Relaxed structures: Co4Al13

In Co4Al13, one Al atom in 78 (site 8 of 15) was replaced by Si, Ga or Hg. All runs used one cell of 102 atoms, in which the atoms and the lattice relaxed.

Co4Al13 (Pnnm), relaxed in r2SCAN:
{"group": "Pnnm", "cell": {"a": 12.288, "b": 14.326, "c": 8.123}, "sites": [["Al", "2a", 0, 0, 0], ["Al", "4f", 0, 0.5, 0.2505], ["Al", "4g", 0.0542, 0.0773, 0.5], ["Al", "4g", 0.0673, 0.7608, 0.5], ["Al", "4g", 0.1166, 0.7432, 0], ["Al", "4g", 0.1495, 0.4353, 0], ["Al", "4g", 0.1505, 0.1672, 0], ["Al", "4g", 0.1575, 0.2914, 0.5], ["Al", "4g", 0.1599, 0.4758, 0.5], ["Al", "4g", 0.245, 0.5956, 0], ["Al", "8h", 0.0292, 0.8654, 0.2211], ["Al", "8h", 0.0447, 0.3164, 0.2218], ["Al", "8h", 0.1581, 0.6322, 0.2892], ["Al", "8h", 0.1706, 0.0078, 0.2323], ["Al", "8h", 0.2335, 0.8203, 0.2808], ["Co", "4g", 0.0186, 0.6011, 0.5], ["Co", "4g", 0.049, 0.5906, 0], ["Co", "4g", 0.1454, 0.9162, 0.5], ["Co", "4g", 0.1631, 0.8995, 0], ["Co", "8h", 0.1564, 0.1776, 0.2776]]}

Co4Al13 (Pnnm), relaxed in PBEsol:
{"group": "Pnnm", "cell": {"a": 12.296, "b": 14.314, "c": 8.133}, "sites": [["Al", "2a", 0, 0, 0], ["Al", "4f", 0, 0.5, 0.2507], ["Al", "4g", 0.0546, 0.0773, 0.5], ["Al", "4g", 0.0702, 0.7604, 0.5], ["Al", "4g", 0.1129, 0.7438, 0], ["Al", "4g", 0.1499, 0.4356, 0], ["Al", "4g", 0.1524, 0.172, 0], ["Al", "4g", 0.1577, 0.2903, 0.5], ["Al", "4g", 0.1599, 0.475, 0.5], ["Al", "4g", 0.2444, 0.5971, 0], ["Al", "8h", 0.0286, 0.8659, 0.2217], ["Al", "8h", 0.0452, 0.3167, 0.2224], ["Al", "8h", 0.1583, 0.6316, 0.29], ["Al", "8h", 0.1711, 0.0079, 0.2317], ["Al", "8h", 0.2337, 0.8207, 0.2804], ["Co", "4g", 0.0187, 0.6015, 0.5], ["Co", "4g", 0.0487, 0.5905, 0], ["Co", "4g", 0.1451, 0.9162, 0.5], ["Co", "4g", 0.1624, 0.8992, 0], ["Co", "8h", 0.1567, 0.1772, 0.2777]]}

Co4Al13 (Pnnm), relaxed in r2SCAN+rVV10:
{"group": "Pnnm", "cell": {"a": 12.27, "b": 14.308, "c": 8.108}, "sites": [["Al", "2a", 0, 0, 0], ["Al", "4f", 0, 0.5, 0.2505], ["Al", "4g", 0.0542, 0.0772, 0.5], ["Al", "4g", 0.0669, 0.7609, 0.5], ["Al", "4g", 0.1168, 0.7432, 0], ["Al", "4g", 0.1495, 0.4353, 0], ["Al", "4g", 0.1506, 0.1674, 0], ["Al", "4g", 0.1575, 0.2917, 0.5], ["Al", "4g", 0.16, 0.4759, 0.5], ["Al", "4g", 0.2449, 0.5955, 0], ["Al", "8h", 0.0292, 0.8654, 0.2211], ["Al", "8h", 0.0447, 0.3165, 0.2216], ["Al", "8h", 0.1581, 0.6322, 0.2894], ["Al", "8h", 0.1707, 0.0078, 0.2323], ["Al", "8h", 0.2335, 0.8203, 0.2809], ["Co", "4g", 0.0185, 0.6011, 0.5], ["Co", "4g", 0.049, 0.5905, 0], ["Co", "4g", 0.1454, 0.9163, 0.5], ["Co", "4g", 0.1632, 0.8995, 0], ["Co", "8h", 0.1564, 0.1776, 0.2779]]}

Co4Al13 (Pnnm), relaxed in HISS:
{"group": "Pnnm", "cell": {"a": 12.23, "b": 14.201, "c": 8.081}, "sites": [["Al", "2a", 0, 0, 0], ["Al", "4f", 0, 0.5, 0.25], ["Al", "4g", 0.0545, 0.0773, 0.5], ["Al", "4g", 0.0724, 0.7598, 0.5], ["Al", "4g", 0.1122, 0.7443, 0], ["Al", "4g", 0.1491, 0.4367, 0], ["Al", "4g", 0.1541, 0.1739, 0], ["Al", "4g", 0.1569, 0.287, 0.5], ["Al", "4g", 0.1591, 0.4729, 0.5], ["Al", "4g", 0.2449, 0.598, 0], ["Al", "8h", 0.0285, 0.8656, 0.2224], ["Al", "8h", 0.0453, 0.3167, 0.2234], ["Al", "8h", 0.1583, 0.6308, 0.289], ["Al", "8h", 0.1705, 0.008, 0.2315], ["Al", "8h", 0.234, 0.8214, 0.2791], ["Co", "4g", 0.0201, 0.6013, 0.5], ["Co", "4g", 0.0493, 0.5911, 0], ["Co", "4g", 0.1445, 0.9152, 0.5], ["Co", "4g", 0.1611, 0.8993, 0], ["Co", "8h", 0.157, 0.1769, 0.2745]]}

Co4Al13 (Pnnm), relaxed in HSE06:
{"group": "Pnnm", "cell": {"a": 12.289, "b": 14.271, "c": 8.123}, "sites": [["Al", "2a", 0, 0, 0], ["Al", "4f", 0, 0.5, 0.2502], ["Al", "4g", 0.0546, 0.0774, 0.5], ["Al", "4g", 0.0727, 0.7597, 0.5], ["Al", "4g", 0.1117, 0.7443, 0], ["Al", "4g", 0.1494, 0.4363, 0], ["Al", "4g", 0.1537, 0.1733, 0], ["Al", "4g", 0.1571, 0.2876, 0.5], ["Al", "4g", 0.1594, 0.4733, 0.5], ["Al", "4g", 0.2447, 0.5981, 0], ["Al", "8h", 0.0284, 0.8656, 0.2224], ["Al", "8h", 0.0455, 0.3167, 0.2233], ["Al", "8h", 0.1584, 0.6308, 0.2893], ["Al", "8h", 0.1707, 0.0079, 0.2314], ["Al", "8h", 0.234, 0.8212, 0.2794], ["Co", "4g", 0.0197, 0.6015, 0.5], ["Co", "4g", 0.0491, 0.591, 0], ["Co", "4g", 0.1446, 0.9153, 0.5], ["Co", "4g", 0.1613, 0.8992, 0], ["Co", "8h", 0.1571, 0.1769, 0.275]]}

Si substituting for Al (site 8 of 15) in Co4Al13 (Pnnm), 1 in 78, relaxed in r2SCAN:
102
Lattice="8.1113 0 0 0 12.2749 -0.005 0 -0.0058 14.3274" pbc="T T T"
Co 0 3.684 0.065
Co 4.056 3.299 0.219
Al 0 6.085 0.178
Co 4.056 11.213 0.216
Al 2.344 5.007 0.669
Al 5.768 5.007 0.669
Al 2.279 9.555 0.697
Al 5.833 9.555 0.697
Al 4.056 7.345 1.191
Co 1.803 7.291 1.314
Co 6.308 7.291 1.314
Al 1.773 12.066 1.331
Al 6.338 12.066 1.331
Al 1.799 2.511 1.397
Al 6.312 2.511 1.397
Al 4.056 1.129 1.757
Al 0 10.002 2.163
Al 0 4.474 2.265
Al 4.056 3.888 2.509
Al 4.056 10.644 2.452
Al 0 7.262 2.948
Al 2.256 8.654 3.303
Al 5.855 8.654 3.303
Co 2.255 1.143 3.389
Co 5.856 1.143 3.389
Al 2.277 5.93 3.36
Al 5.834 5.93 3.36
Al 0 1.236 3.534
Al 1.796 3.422 4.01
Al 6.316 3.422 4.01
Al 1.697 11.146 4.02
Al 6.414 11.146 4.02
Co 0 5.069 4.496
Co 0 9.427 4.469
Co 4.056 9.803 4.635
Al 4.056 12.204 4.572
Co 4.056 4.845 4.736
Al 4.056 2.396 4.831
Al 4.056 7.363 5.011
Al 0 7.241 5.584
Al 1.881 0.97 5.823
Al 6.23 0.97 5.823
Al 0 3.064 5.938
Al 2.024 9.207 5.928
Al 6.087 9.207 5.928
Al 1.884 5.16 6.049
Al 6.227 5.16 6.049
Al 0 11.169 6.255
Al 4.056 11.039 6.872
Al 4.056 3.73 7.046
Co 4.056 1.279 7.139
Co 4.056 8.601 7.236
Al 4.056 6.197 7.317
Co 0 1.055 7.382
Co 0 8.982 7.368
Al 1.708 7.265 7.824
Al 6.403 7.265 7.824
Al 1.792 2.705 7.868
Al 6.32 2.705 7.868
Al 0 4.908 8.335
Al 2.283 0.197 8.525
Al 5.828 0.197 8.525
Co 2.25 4.987 8.483
Co 5.861 4.987 8.483
Al 2.257 9.753 8.566
Al 5.854 9.753 8.566
Al 0 11.153 8.881
Al 4.056 2.238 9.368
Al 4.056 7.79 9.43
Al 0 1.639 9.621
Al 0 8.411 9.644
Al 4.056 5.003 10.111
Al 1.792 3.623 10.478
Al 6.319 3.623 10.478
Al 1.771 6.344 10.522
Al 6.341 6.344 10.522
Co 1.765 11.09 10.585
Co 6.347 11.09 10.585
Al 4.056 10.992 10.708
Al 2.344 1.118 11.207
Al 5.767 1.118 11.207
Al 2.233 8.834 11.191
Al 5.878 8.834 11.191
Co 4.056 2.838 11.65
Co 4.056 7.195 11.659
Al 0 0.059 11.75
Co 0 2.464 11.808
Co 0 7.535 11.877
Si 0 9.903 11.969
Al 0 4.926 12.179
Al 4.056 5.026 12.75
Al 2.186 11.297 12.989
Al 5.926 11.297 12.989
Al 2.031 3.065 13.098
Al 6.08 3.065 13.098
Al 4.056 9.202 13.087
Al 2.179 7.095 13.218
Al 5.933 7.095 13.218
Al 4.056 1.103 13.446
Al 0 1.233 14.03
Al 0 8.551 14.151
Co 0 10.964 14.213

Si substituting for Al (site 8 of 15) in Co4Al13 (Pnnm), 1 in 78, relaxed in PBEsol:
102
Lattice="8.1214 0 0 0 12.2846 -0.0043 0 -0.005 14.3161" pbc="T T T"
Co 0 3.682 0.064
Co 4.061 3.302 0.226
Al 0 6.082 0.196
Co 4.061 11.211 0.221
Al 2.353 5.013 0.66
Al 5.769 5.013 0.66
Al 2.276 9.554 0.689
Al 5.845 9.554 0.689
Co 1.804 7.292 1.309
Al 4.061 7.33 1.251
Co 6.317 7.292 1.309
Al 1.778 12.078 1.325
Al 6.343 12.078 1.325
Al 1.806 2.508 1.393
Al 6.315 2.508 1.393
Al 4.061 1.126 1.773
Al 0 10.048 2.167
Al 0 4.437 2.27
Al 4.061 10.606 2.442
Al 4.061 3.926 2.502
Al 0 7.267 2.931
Al 2.255 8.655 3.304
Al 5.867 8.655 3.304
Co 2.258 1.142 3.392
Co 5.863 1.142 3.392
Al 2.276 5.937 3.364
Al 5.845 5.937 3.364
Al 0 1.211 3.469
Al 1.802 3.418 4.014
Al 6.32 3.418 4.014
Al 1.694 11.158 4.026
Al 6.427 11.158 4.026
Co 0 5.064 4.488
Co 0 9.435 4.458
Al 4.061 12.207 4.545
Co 4.061 9.806 4.633
Co 4.061 4.846 4.732
Al 4.061 2.393 4.827
Al 4.061 7.364 5.012
Al 0 7.247 5.569
Al 1.879 0.963 5.82
Al 6.242 0.963 5.82
Al 0 3.066 5.933
Al 2.025 9.216 5.924
Al 6.097 9.216 5.924
Al 1.881 5.17 6.045
Al 6.24 5.17 6.045
Al 0 11.177 6.263
Al 4.061 11.053 6.86
Al 4.061 3.738 7.04
Co 4.061 1.284 7.135
Co 4.061 8.612 7.231
Al 4.061 6.21 7.33
Co 0 1.065 7.381
Co 0 8.988 7.367
Al 1.705 7.269 7.808
Al 6.416 7.269 7.808
Al 1.798 2.715 7.855
Al 6.323 2.715 7.855
Al 0 4.938 8.393
Al 2.284 0.195 8.513
Al 5.837 0.195 8.513
Co 2.255 4.995 8.472
Co 5.867 4.995 8.472
Al 2.255 9.766 8.557
Al 5.867 9.766 8.557
Al 0 11.165 8.895
Al 4.061 2.206 9.366
Al 4.061 7.836 9.43
Al 0 1.684 9.606
Al 0 8.382 9.629
Al 4.061 5.011 10.09
Al 1.798 3.632 10.473
Al 6.323 3.632 10.473
Al 1.774 6.348 10.52
Al 6.347 6.348 10.52
Al 4.061 11.038 10.642
Co 1.769 11.104 10.58
Co 6.353 11.104 10.58
Al 2.353 1.117 11.207
Al 5.769 1.117 11.207
Al 2.231 8.849 11.19
Al 5.89 8.849 11.19
Co 4.061 2.84 11.635
Co 4.061 7.21 11.646
Al 0 0.068 11.722
Co 0 2.472 11.799
Co 0 7.542 11.866
Si 0 9.916 11.961
Al 0 4.936 12.173
Al 4.061 5.031 12.731
Al 2.193 11.311 12.979
Al 5.929 11.311 12.979
Al 2.035 3.068 13.088
Al 6.086 3.068 13.088
Al 4.061 9.213 13.074
Al 2.187 7.099 13.209
Al 5.934 7.099 13.209
Al 4.061 1.104 13.447
Al 0 1.23 14.016
Al 0 8.553 14.143
Co 0 10.972 14.204

Si substituting for Al (site 8 of 15) in Co4Al13 (Pnnm), 1 in 78, relaxed in r2SCAN+rVV10:
102
Lattice="8.097 0 0 0 12.2565 -0.0051 0 -0.0059 14.3101" pbc="T T T"
Co 0 3.678 0.064
Co 4.048 3.292 0.218
Al 0 6.076 0.176
Co 4.048 11.197 0.215
Al 2.341 4.999 0.67
Al 5.756 4.999 0.67
Al 2.275 9.541 0.696
Al 5.822 9.541 0.696
Al 4.048 7.333 1.191
Co 1.797 7.281 1.314
Co 6.3 7.281 1.314
Al 1.769 12.048 1.329
Al 6.328 12.048 1.329
Al 1.794 2.508 1.396
Al 6.303 2.508 1.396
Al 4.048 1.127 1.751
Al 0 9.982 2.16
Al 0 4.47 2.262
Al 4.048 10.631 2.45
Al 4.048 3.877 2.507
Al 0 7.25 2.948
Al 2.254 8.641 3.299
Al 5.843 8.641 3.299
Co 2.254 1.142 3.384
Co 5.843 1.142 3.384
Al 2.274 5.92 3.356
Al 5.823 5.92 3.356
Al 0 1.233 3.526
Al 1.792 3.417 4.006
Al 6.305 3.417 4.006
Al 1.694 11.13 4.014
Al 6.403 11.13 4.014
Co 0 5.063 4.491
Co 0 9.411 4.464
Co 4.048 9.788 4.631
Al 4.048 12.185 4.567
Co 4.048 4.838 4.732
Al 4.048 2.392 4.826
Al 4.048 7.351 5.005
Al 0 7.23 5.579
Al 1.877 0.967 5.816
Al 6.219 0.967 5.816
Al 0 3.06 5.931
Al 2.02 9.193 5.921
Al 6.077 9.193 5.921
Al 1.881 5.153 6.042
Al 6.216 5.153 6.042
Al 0 11.152 6.245
Al 4.048 11.023 6.864
Al 4.048 3.725 7.036
Co 4.048 1.277 7.13
Co 4.048 8.588 7.226
Al 4.048 6.189 7.306
Co 0 1.052 7.373
Co 0 8.97 7.358
Al 1.704 7.254 7.816
Al 6.393 7.254 7.816
Al 1.788 2.701 7.857
Al 6.309 2.701 7.857
Al 0 4.901 8.329
Al 2.281 0.197 8.515
Al 5.816 0.197 8.515
Co 2.249 4.979 8.474
Co 5.848 4.979 8.474
Al 2.254 9.738 8.555
Al 5.843 9.738 8.555
Al 0 11.137 8.867
Al 4.048 2.24 9.355
Al 4.048 7.776 9.418
Al 0 1.634 9.61
Al 0 8.404 9.634
Al 4.048 4.997 10.103
Al 1.787 3.618 10.465
Al 6.31 3.618 10.465
Al 1.766 6.335 10.509
Al 6.331 6.335 10.509
Co 1.759 11.073 10.571
Co 6.338 11.073 10.571
Al 4.048 10.978 10.691
Al 2.341 1.116 11.192
Al 5.756 1.116 11.192
Al 2.23 8.821 11.178
Al 5.867 8.821 11.178
Co 4.048 2.835 11.636
Co 4.048 7.183 11.645
Al 0 0.06 11.737
Co 0 2.461 11.794
Co 0 7.523 11.864
Si 0 9.888 11.956
Al 0 4.919 12.164
Al 4.048 5.019 12.737
Al 2.182 11.28 12.973
Al 5.915 11.28 12.973
Al 2.027 3.06 13.082
Al 6.07 3.06 13.082
Al 4.048 9.188 13.071
Al 2.175 7.083 13.202
Al 5.922 7.083 13.202
Al 4.048 1.1 13.428
Al 0 1.23 14.014
Al 0 8.538 14.134
Co 0 10.947 14.195

Si substituting for Al (site 8 of 15) in Co4Al13 (Pnnm), 1 in 78, relaxed in HISS:
102
Lattice="8.0674 0 0 0 12.2233 -0.0041 0 -0.0047 14.2008" pbc="T T T"
Co 0 3.676 0.071
Co 4.034 3.302 0.219
Al 0 6.064 0.206
Co 4.034 11.142 0.219
Al 2.327 4.987 0.645
Al 5.741 4.987 0.645
Al 2.259 9.501 0.688
Al 5.808 9.501 0.688
Co 1.819 7.25 1.295
Co 6.248 7.25 1.295
Al 4.034 7.268 1.274
Al 1.776 12.022 1.306
Al 6.292 12.022 1.306
Al 1.801 2.491 1.381
Al 6.266 2.491 1.381
Al 4.034 1.13 1.807
Al 0 10.024 2.155
Al 0 4.411 2.258
Al 4.034 10.545 2.416
Al 4.034 3.937 2.471
Al 0 7.242 2.863
Al 2.25 5.909 3.348
Al 5.818 5.909 3.348
Al 2.233 8.609 3.278
Al 5.835 8.609 3.278
Co 2.215 1.131 3.37
Co 5.852 1.131 3.37
Al 0 1.185 3.417
Al 1.795 3.398 3.977
Al 6.273 3.398 3.977
Al 1.69 11.101 4.003
Al 6.378 11.101 4.003
Co 0 9.403 4.425
Co 0 5.023 4.453
Al 4.034 12.152 4.498
Co 4.034 9.764 4.588
Co 4.034 4.813 4.681
Al 4.034 2.381 4.785
Al 4.034 7.335 4.987
Al 0 7.22 5.495
Al 1.865 0.965 5.771
Al 6.202 0.965 5.771
Al 0 3.05 5.886
Al 2.017 9.169 5.875
Al 6.051 9.169 5.875
Al 1.867 5.135 5.999
Al 6.2 5.135 5.999
Al 0 11.111 6.243
Al 4.034 10.987 6.795
Al 4.034 3.717 6.983
Co 4.034 1.284 7.093
Co 4.034 8.56 7.181
Co 0 1.072 7.322
Al 4.034 6.169 7.284
Co 0 8.928 7.306
Al 1.705 7.231 7.731
Al 6.362 7.231 7.731
Al 1.792 2.704 7.795
Al 6.276 2.704 7.795
Al 0 4.936 8.35
Al 2.261 0.191 8.437
Al 5.807 0.191 8.437
Co 2.213 4.974 8.398
Co 5.854 4.974 8.398
Al 2.231 9.721 8.486
Al 5.837 9.721 8.486
Al 0 11.102 8.87
Al 4.034 2.169 9.301
Al 4.034 7.806 9.361
Al 0 1.688 9.52
Al 0 8.295 9.534
Al 4.034 4.973 9.961
Al 1.792 3.62 10.389
Al 6.275 3.62 10.389
Al 1.776 6.31 10.448
Al 6.292 6.31 10.448
Al 4.034 11.001 10.541
Co 1.782 11.051 10.508
Co 6.286 11.051 10.508
Al 2.329 1.114 11.127
Al 5.738 1.114 11.127
Al 2.206 8.806 11.094
Al 5.861 8.806 11.094
Co 4.034 2.814 11.544
Al 0 0.062 11.61
Co 4.034 7.189 11.552
Co 0 2.448 11.696
Co 0 7.526 11.757
Si 0 9.874 11.855
Al 0 4.897 12.089
Al 4.034 4.997 12.598
Al 2.177 11.253 12.879
Al 5.891 11.253 12.879
Al 2.016 3.052 12.983
Al 6.051 3.052 12.983
Al 4.034 9.173 12.963
Al 2.181 7.075 13.109
Al 5.887 7.075 13.109
Al 4.034 1.11 13.37
Al 0 1.236 13.885
Al 0 8.516 14.019
Co 0 10.906 14.093

Si substituting for Al (site 8 of 15) in Co4Al13 (Pnnm), 1 in 78, relaxed in HSE06:
102
Lattice="8.1103 0 0 0 12.2811 -0.0037 0 -0.0044 14.2705" pbc="T T T"
Co 0 3.691 0.07
Co 4.055 3.314 0.223
Al 0 6.088 0.208
Co 4.055 11.197 0.222
Al 2.342 5.011 0.647
Al 5.769 5.011 0.647
Al 2.27 9.547 0.691
Al 5.84 9.547 0.691
Co 1.825 7.283 1.301
Al 4.055 7.307 1.273
Co 6.286 7.283 1.301
Al 1.784 12.079 1.316
Al 6.327 12.079 1.316
Al 1.81 2.502 1.388
Al 6.3 2.502 1.388
Al 4.055 1.133 1.808
Al 0 10.077 2.168
Al 0 4.424 2.268
Al 4.055 10.587 2.429
Al 4.055 3.959 2.483
Al 0 7.275 2.884
Al 2.245 8.649 3.294
Al 5.865 8.649 3.294
Co 2.231 1.137 3.387
Co 5.879 1.137 3.387
Al 0 1.195 3.442
Al 2.264 5.938 3.361
Al 5.847 5.938 3.361
Al 1.804 3.413 3.997
Al 6.306 3.413 3.997
Al 1.697 11.155 4.024
Al 6.414 11.155 4.024
Co 0 9.444 4.443
Co 0 5.049 4.473
Al 4.055 12.206 4.52
Co 4.055 9.809 4.612
Co 4.055 4.837 4.706
Al 4.055 2.392 4.808
Al 4.055 7.367 5.006
Al 0 7.251 5.527
Al 1.874 0.967 5.801
Al 6.236 0.967 5.801
Al 0 3.065 5.914
Al 2.026 9.213 5.905
Al 6.085 9.213 5.905
Al 1.876 5.163 6.027
Al 6.234 5.163 6.027
Al 0 11.167 6.268
Al 4.055 11.043 6.833
Al 4.055 3.736 7.018
Co 4.055 1.289 7.125
Co 4.055 8.602 7.215
Al 4.055 6.202 7.32
Co 0 8.974 7.344
Co 0 1.075 7.36
Al 1.801 2.717 7.833
Al 6.309 2.717 7.833
Al 1.712 7.266 7.768
Al 6.399 7.266 7.768
Al 0 4.955 8.384
Co 2.229 4.998 8.439
Co 5.881 4.998 8.439
Al 2.274 0.191 8.481
Al 5.837 0.191 8.481
Al 2.244 9.768 8.528
Al 5.866 9.768 8.528
Al 0 11.156 8.906
Al 4.055 2.175 9.347
Al 4.055 7.849 9.407
Al 0 1.702 9.568
Al 0 8.333 9.581
Al 4.055 4.999 10.018
Al 1.801 3.638 10.441
Al 6.31 3.638 10.441
Al 1.783 6.34 10.496
Al 6.328 6.34 10.496
Al 4.055 11.049 10.599
Co 1.788 11.105 10.559
Co 6.322 11.105 10.559
Al 2.219 8.848 11.149
Al 5.891 8.848 11.149
Al 2.344 1.119 11.183
Al 5.766 1.119 11.183
Co 4.055 2.831 11.598
Co 4.055 7.221 11.608
Al 0 0.065 11.668
Co 0 2.462 11.755
Co 0 7.559 11.816
Si 0 9.92 11.916
Al 0 4.925 12.142
Al 4.055 5.024 12.665
Al 2.191 11.31 12.943
Al 5.92 11.31 12.943
Al 2.029 3.067 13.046
Al 6.082 3.067 13.046
Al 4.055 9.217 13.028
Al 2.191 7.106 13.172
Al 5.919 7.106 13.172
Al 4.055 1.113 13.43
Al 0 1.238 13.96
Al 0 8.554 14.093
Co 0 10.96 14.164

Ga substituting for Al (site 8 of 15) in Co4Al13 (Pnnm), 1 in 78, relaxed in r2SCAN:
102
Lattice="8.1215 0 0 0 12.2863 0.0009 0 0.0011 14.3286" pbc="T T T"
Co 0 3.673 0.071
Al 0 6.086 0.137
Co 4.061 3.301 0.224
Co 4.061 11.221 0.217
Al 2.348 5.014 0.667
Al 5.773 5.014 0.667
Al 2.269 9.574 0.708
Al 5.853 9.574 0.708
Al 4.061 7.364 1.176
Co 1.805 7.295 1.317
Co 6.317 7.295 1.317
Al 1.78 12.084 1.35
Al 6.342 12.084 1.35
Al 1.801 2.522 1.403
Al 6.321 2.522 1.403
Al 4.061 1.139 1.764
Al 0 10.037 2.197
Al 0 4.508 2.256
Al 4.061 3.901 2.509
Al 4.061 10.649 2.456
Al 0 7.28 2.95
Al 2.259 8.666 3.309
Al 5.862 8.666 3.309
Co 2.254 1.151 3.393
Co 5.867 1.151 3.393
Al 2.281 5.942 3.363
Al 5.841 5.942 3.363
Al 0 1.224 3.547
Al 1.795 3.432 4.008
Al 6.326 3.432 4.008
Al 1.711 11.158 4.042
Al 6.41 11.158 4.042
Co 0 5.077 4.496
Co 0 9.444 4.487
Co 4.061 9.817 4.642
Al 4.061 12.225 4.569
Co 4.061 4.858 4.737
Al 4.061 2.406 4.829
Al 4.061 7.377 5.012
Al 0 7.251 5.59
Al 1.888 0.977 5.825
Al 6.234 0.977 5.825
Al 0 3.074 5.937
Al 2.026 9.217 5.938
Al 6.095 9.217 5.938
Al 1.888 5.169 6.049
Al 6.234 5.169 6.049
Al 0 11.182 6.276
Al 4.061 11.051 6.866
Al 4.061 3.736 7.045
Co 4.061 1.285 7.138
Co 4.061 8.612 7.237
Al 4.061 6.204 7.31
Co 0 1.068 7.375
Co 0 8.988 7.388
Al 1.714 7.272 7.827
Al 6.408 7.272 7.827
Al 1.793 2.713 7.868
Al 6.329 2.713 7.868
Al 0 4.929 8.334
Al 2.284 0.204 8.511
Al 5.837 0.204 8.511
Co 2.254 4.993 8.483
Co 5.867 4.993 8.483
Al 2.258 9.763 8.57
Al 5.864 9.763 8.57
Al 0 11.156 8.907
Al 4.061 2.246 9.366
Al 4.061 7.787 9.425
Al 0 1.622 9.621
Al 0 8.378 9.672
Al 4.061 5.006 10.114
Al 1.799 3.619 10.471
Al 6.322 3.619 10.471
Al 1.783 6.348 10.528
Al 6.339 6.348 10.528
Co 1.807 11.147 10.55
Co 6.314 11.147 10.55
Al 4.061 11.055 10.709
Al 2.345 1.13 11.212
Al 5.777 1.13 11.212
Al 2.258 8.861 11.178
Al 5.863 8.861 11.178
Al 0 0.044 11.739
Co 4.061 2.843 11.653
Co 4.061 7.214 11.662
Co 0 2.467 11.803
Co 0 7.409 11.904
Ga 0 9.875 11.994
Al 0 4.906 12.174
Al 4.061 5.036 12.755
Al 2.182 11.316 12.993
Al 5.939 11.316 12.993
Al 2.034 3.075 13.101
Al 6.087 3.075 13.101
Al 4.061 9.219 13.099
Al 2.181 7.11 13.216
Al 5.941 7.11 13.216
Al 4.061 1.112 13.452
Al 0 1.236 14.025
Al 0 8.559 14.195
Co 0 11.01 14.307

Ga substituting for Al (site 8 of 15) in Co4Al13 (Pnnm), 1 in 78, relaxed in PBEsol:
102
Lattice="8.1313 0 0 0 12.2949 0.0007 0 0.0008 14.3166" pbc="T T T"
Co 0 3.672 0.07
Co 4.066 3.305 0.23
Al 0 6.083 0.158
Co 4.066 11.219 0.22
Al 2.357 5.02 0.658
Al 5.775 5.02 0.658
Al 2.267 9.573 0.699
Al 5.865 9.573 0.699
Al 4.066 7.346 1.24
Co 1.806 7.296 1.311
Co 6.325 7.296 1.311
Al 1.785 12.095 1.342
Al 6.347 12.095 1.342
Al 1.807 2.518 1.398
Al 6.324 2.518 1.398
Al 4.066 1.136 1.778
Al 0 10.078 2.2
Al 0 4.466 2.262
Al 4.066 10.611 2.445
Al 4.066 3.939 2.502
Al 0 7.282 2.931
Al 2.258 8.666 3.309
Al 5.874 8.666 3.309
Co 2.258 1.148 3.395
Co 5.873 1.148 3.395
Al 2.28 5.948 3.366
Al 5.851 5.948 3.366
Al 0 1.203 3.475
Al 1.802 3.427 4.012
Al 6.329 3.427 4.012
Al 1.707 11.168 4.047
Al 6.424 11.168 4.047
Co 0 5.071 4.488
Co 0 9.451 4.476
Al 4.066 12.226 4.544
Co 4.066 9.819 4.638
Co 4.066 4.858 4.732
Al 4.066 2.403 4.825
Al 4.066 7.377 5.014
Al 0 7.256 5.574
Al 1.884 0.971 5.82
Al 6.247 0.971 5.82
Al 0 3.075 5.932
Al 2.027 9.224 5.933
Al 6.104 9.224 5.933
Al 1.885 5.178 6.045
Al 6.247 5.178 6.045
Al 0 11.189 6.282
Al 4.066 11.064 6.854
Al 4.066 3.744 7.039
Co 4.066 1.289 7.133
Co 4.066 8.623 7.231
Al 4.066 6.216 7.326
Co 0 1.078 7.373
Co 0 8.993 7.388
Al 1.709 7.275 7.812
Al 6.422 7.275 7.812
Al 1.8 2.723 7.854
Al 6.331 2.723 7.854
Al 0 4.952 8.395
Al 2.284 0.201 8.498
Al 5.847 0.201 8.498
Co 2.258 5.001 8.471
Co 5.873 5.001 8.471
Al 2.256 9.776 8.559
Al 5.875 9.776 8.559
Al 0 11.167 8.918
Al 4.066 2.212 9.363
Al 4.066 7.838 9.426
Al 0 1.67 9.604
Al 0 8.353 9.659
Al 4.066 5.012 10.089
Al 1.806 3.627 10.465
Al 6.326 3.627 10.465
Al 1.788 6.351 10.525
Al 6.344 6.351 10.525
Co 1.809 11.157 10.546
Co 6.323 11.157 10.546
Al 4.066 11.087 10.635
Al 2.353 1.128 11.211
Al 5.778 1.128 11.211
Al 2.255 8.875 11.178
Al 5.877 8.875 11.178
Co 4.066 2.843 11.637
Co 4.066 7.227 11.648
Al 0 0.051 11.707
Co 0 2.473 11.794
Co 0 7.418 11.893
Ga 0 9.887 11.985
Al 0 4.914 12.169
Al 4.066 5.039 12.733
Al 2.189 11.328 12.981
Al 5.942 11.328 12.981
Al 2.038 3.076 13.09
Al 6.093 3.076 13.09
Al 4.066 9.226 13.087
Al 2.188 7.11 13.205
Al 5.944 7.11 13.205
Al 4.066 1.112 13.451
Al 0 1.231 14.008
Al 0 8.56 14.181
Co 0 11.014 14.295
